Relaxed structures: Sc2ZrPd3

One point defect at a time was put into Sc2ZrPd3: Zr vacancy; Pd vacancy (8-fold site); B interstitial. The perfect cell has 24 atoms. Its lattice was held, and the atoms relaxed.

Sc2ZrPd3 (P4/mmm), relaxed in r2SCAN:
{"group": "P4/mmm", "cell": {"a": 3.253, "c": 10.212}, "sites": [["Pd", "1d", 0.5, 0.5, 0.5], ["Pd", "2h", 0.5, 0.5, 0.1762], ["Sc", "2g", 0, 0, 0.3355], ["Zr", "1a", 0, 0, 0]]}

Sc2ZrPd3 (P4/mmm), relaxed in PBEsol:
{"group": "P4/mmm", "cell": {"a": 3.223, "c": 10.128}, "sites": [["Pd", "1d", 0.5, 0.5, 0.5], ["Pd", "2h", 0.5, 0.5, 0.1773], ["Sc", "2g", 0, 0, 0.3356], ["Zr", "1a", 0, 0, 0]]}

A neutral Zr vacancy in Sc2ZrPd3 (P4/mmm), 24-atom cell, relaxed in r2SCAN:
{"group": "I4/mmm", "cell": {"a": 6.505, "c": 20.424}, "sites": [["Pd", "8f", 0.25, 0.25, 0.25], ["Pd", "16m", 0.2427, 0.2427, 0.4142], ["Sc", "4e", 0, 0, 0.161], ["Sc", "4e", 0, 0, 0.332], ["Sc", "8g", 0, 0.5, 0.1677], ["Zr", "2b", 0, 0, 0.5], ["Zr", "4c", 0, 0.5, 0]]}

A neutral Zr vacancy in Sc2ZrPd3 (P4/mmm), 24-atom cell, relaxed in PBEsol:
{"group": "I4/mmm", "cell": {"a": 6.445, "c": 20.257}, "sites": [["Pd", "8f", 0.25, 0.25, 0.25], ["Pd", "16m", 0.2466, 0.2466, 0.4148], ["Sc", "4e", 0, 0, 0.163], ["Sc", "4e", 0, 0, 0.3333], ["Sc", "8g", 0, 0.5, 0.1673], ["Zr", "2b", 0, 0, 0.5], ["Zr", "4c", 0, 0.5, 0]]}

A neutral Pd vacancy (8-fold site) in Sc2ZrPd3 (P4/mmm), 24-atom cell, relaxed in r2SCAN:
{"group": "I4/mmm", "cell": {"a": 6.505, "c": 20.424}, "sites": [["Pd", "2a", 0, 0, 0], ["Pd", "4c", 0, 0.5, 0], ["Pd", "4e", 0, 0, 0.1619], ["Pd", "4e", 0, 0, 0.3347], ["Pd", "8g", 0, 0.5, 0.162], ["Sc", "16m", 0.2481, 0.2481, 0.4188], ["Zr", "8f", 0.25, 0.25, 0.25]]}

A neutral Pd vacancy (8-fold site) in Sc2ZrPd3 (P4/mmm), 24-atom cell, relaxed in PBEsol:
{"group": "I4/mmm", "cell": {"a": 6.445, "c": 20.257}, "sites": [["Pd", "2a", 0, 0, 0], ["Pd", "4c", 0, 0.5, 0], ["Pd", "4e", 0, 0, 0.16], ["Pd", "4e", 0, 0, 0.3354], ["Pd", "8g", 0, 0.5, 0.1612], ["Sc", "16m", 0.2477, 0.2477, 0.4188], ["Zr", "8f", 0.25, 0.25, 0.25]]}

A neutral B interstitial in Sc2ZrPd3 (P4/mmm), 24-atom cell, relaxed in r2SCAN:
{"group": "I4/mmm", "cell": {"a": 6.505, "c": 20.424}, "sites": [["B", "2b", 0, 0, 0.5], ["Pd", "4d", 0, 0.5, 0.25], ["Pd", "4e", 0, 0, 0.0919], ["Pd", "4e", 0, 0, 0.2523], ["Pd", "4e", 0, 0, 0.3965], ["Pd", "8g", 0, 0.5, 0.0908], ["Sc", "16m", 0.2476, 0.2476, 0.1691], ["Zr", "8h", 0.2482, 0.2482, 0]]}

A neutral B interstitial in Sc2ZrPd3 (P4/mmm), 24-atom cell, relaxed in PBEsol:
{"group": "Imm2", "cell": {"a": 6.445, "b": 20.257, "c": 6.445}, "sites": [["B", "2a", 0, 0, 0.5037], ["Pd", "4d", 0, 0.0909, 0.0038], ["Pd", "4d", 0, 0.103, 0.5036], ["Pd", "4d", 0, 0.2476, 0.5037], ["Pd", "4d", 0, 0.25, 0.0037], ["Pd", "4d", 0, 0.4078, 0.5037], ["Pd", "4d", 0, 0.4091, 0.0037], ["Sc", "8e", 0.2475, 0.331, 0.7512], ["Sc", "8e", 0.2475, 0.331, 0.2562], ["Zr", "4c", 0.2471, 0.5, 0.7509], ["Zr", "4c", 0.2472, 0.5, 0.2566]]}
